Relaxed structures: B6P

One point defect at a time was put into B6P: P-on-B antisite (next to 5 B and 1 P); B vacancy (next to 6 B); P vacancy. The perfect cell has 28 atoms. Its lattice was held, and the atoms relaxed.

A neutral P-on-B antisite (next to 5 B and 1 P) in B6P (R-3m), 28-atom cell, relaxed in r2SCAN (VASP):
28
Lattice="-2.9889 5.1769 0 5.9778 0 0 -2.9889 1.7256 -7.8857" pbc="T T T"
B -2.997 3.344 -7.574
B -1.405 6.101 -7.574
B -4.607 6.111 -7.479
P -3 5.183 -7.072
B -2.141 2.294 -6.459
B 1.986 2.304 -6.548
B -0.069 5.884 -6.459
B 0.703 3.045 -5.58
B -1.053 2.989 -5.342
B -0.126 4.594 -5.342
P -3.01 5.189 -4.85
B -0.064 1.86 -4.4
B 1.346 4.302 -4.4
B -1.449 4.288 -4.213
P 1.676 2.484 -3.889
B -1.363 2.627 -3.544
B 0.032 5.043 -3.544
P 3.176 1.618 -2.803
B 0.059 2.362 -2.551
B 0.972 3.945 -2.551
B -0.889 3.964 -2.513
B 0.061 1.048 -1.412
B 2.112 4.6 -1.412
B -2.007 4.61 -1.344
P 3.03 1.702 -0.618
B 4.621 0.783 -0.365
B 1.403 0.795 -0.281
B 3.002 3.564 -0.281

A neutral P-on-B antisite (next to 5 B and 1 P) in B6P (R-3m), 28-atom cell, relaxed in PBEsol (GPAW):
28
Lattice="-2.9848 5.1698 0 5.9695 0 0 -2.9848 1.7233 -7.8553" pbc="T T T"
B -2.998 3.339 -7.553
B -1.406 6.096 -7.553
B -4.606 6.106 -7.439
P -2.997 5.177 -7.05
B 1.978 2.304 -6.526
B -2.152 2.296 -6.428
B -0.079 5.885 -6.428
B 0.687 3.05 -5.575
B -1.065 2.993 -5.317
B -0.14 4.596 -5.317
P -3.009 5.184 -4.828
B -0.067 1.865 -4.391
B 1.336 4.295 -4.391
B -1.45 4.284 -4.179
P 1.698 2.466 -3.905
B -1.36 2.625 -3.527
B 0.032 5.035 -3.527
P 3.186 1.607 -2.76
B 0.072 2.352 -2.555
B 0.984 3.931 -2.555
B -0.871 3.949 -2.492
B 0.068 1.038 -1.419
B 2.12 4.591 -1.419
B -1.997 4.6 -1.334
P 3.022 1.702 -0.58
B 4.62 0.779 -0.379
B 1.396 0.791 -0.275
B 2.998 3.565 -0.275

A neutral B vacancy (next to 6 B) in B6P (R-3m), 28-atom cell, relaxed in r2SCAN (VASP):
27
Lattice="-2.9889 5.1769 0 5.9778 0 0 -2.9889 1.7256 -7.8857" pbc="T T T"
B -4.523 6.063 -7.58
B -3.017 3.276 -7.512
B -1.357 6.152 -7.512
P -2.944 5.151 -7.048
B -1.995 2.195 -6.522
B 0.091 5.807 -6.522
B -0.974 2.902 -5.345
B -0.011 4.569 -5.345
B 0.735 3.027 -5.224
P -2.984 5.174 -4.827
B -0.014 1.818 -4.281
B -1.407 4.264 -4.281
B 1.407 4.28 -4.281
B -1.407 2.645 -3.606
B 1.406 2.64 -3.637
B -0.005 5.072 -3.606
P 2.983 1.729 -3.096
B 0.006 2.366 -2.555
B -0.93 3.988 -2.572
B 0.943 3.989 -2.555
B -0.008 1.075 -1.382
B -2.048 4.634 -1.395
B 2.054 4.646 -1.382
P 2.98 1.731 -0.847
B 4.55 0.824 -0.354
B 1.407 0.788 -0.32
B 3.01 3.564 -0.32

A neutral B vacancy (next to 6 B) in B6P (R-3m), 28-atom cell, relaxed in PBEsol (GPAW):
27
Lattice="-2.9848 5.1698 0 5.9695 0 0 -2.9848 1.7233 -7.8553" pbc="T T T"
B -4.518 6.055 -7.551
B -3.014 3.268 -7.473
B -1.353 6.146 -7.473
P -2.938 5.143 -7.022
B -1.992 2.19 -6.492
B 0.092 5.799 -6.492
B -0.965 2.904 -5.325
B -0.013 4.553 -5.325
B 0.753 3.012 -5.24
P -2.982 5.168 -4.802
B -0.012 1.822 -4.268
B -1.404 4.257 -4.263
B 1.401 4.269 -4.268
B -1.402 2.643 -3.594
B 1.402 2.637 -3.629
B -0.005 5.062 -3.594
P 2.979 1.726 -3.088
B -0.926 3.981 -2.56
B 0.006 2.367 -2.543
B 0.938 3.981 -2.543
B -0.011 1.074 -1.374
B -2.053 4.632 -1.391
B 2.049 4.642 -1.374
P 2.971 1.731 -0.841
B 1.401 0.787 -0.317
B 4.541 0.825 -0.346
B 3.004 3.563 -0.317

A neutral P vacancy in B6P (R-3m), 28-atom cell, spin-polarized, relaxed in r2SCAN (VASP):
{"group": "R3m", "cell": {"a": 5.978, "c": 23.657}, "sites": [["B", "9b", 0.0224, 0.5112, 0.6523], ["B", "9b", 0.0272, 0.5136, 0.1536], ["B", "9b", 0.1035, 0.207, 0.0582], ["B", "9b", 0.1056, 0.2111, 0.559], ["B", "9b", 0.1768, 0.3535, 0.1812], ["B", "9b", 0.1769, 0.3538, 0.6805], ["B", "9b", 0.2069, 0.1035, 0.9412], ["B", "9b", 0.2135, 0.1067, 0.4412], ["P", "3a", 0, 0, 0.2035], ["P", "3a", 0, 0, 0.2979], ["P", "3a", 0, 0, 0.6994]]}

A neutral P vacancy in B6P (R-3m), 28-atom cell, spin-polarized, relaxed in PBEsol (GPAW):
{"group": "R3m", "cell": {"a": 5.97, "c": 23.566}, "sites": [["B", "9b", 0.0199, 0.5099, 0.6527], ["B", "9b", 0.0208, 0.5104, 0.1523], ["B", "9b", 0.1031, 0.2062, 0.059], ["B", "9b", 0.1062, 0.2123, 0.559], ["B", "9b", 0.178, 0.3561, 0.6809], ["B", "9b", 0.18, 0.3601, 0.18], ["B", "9b", 0.2062, 0.1031, 0.9417], ["B", "9b", 0.2103, 0.1052, 0.441], ["P", "3a", 0, 0, 0.2987], ["P", "3a", 0, 0, 0.7019], ["P", "3a", 0, 0, 0.7967]]}
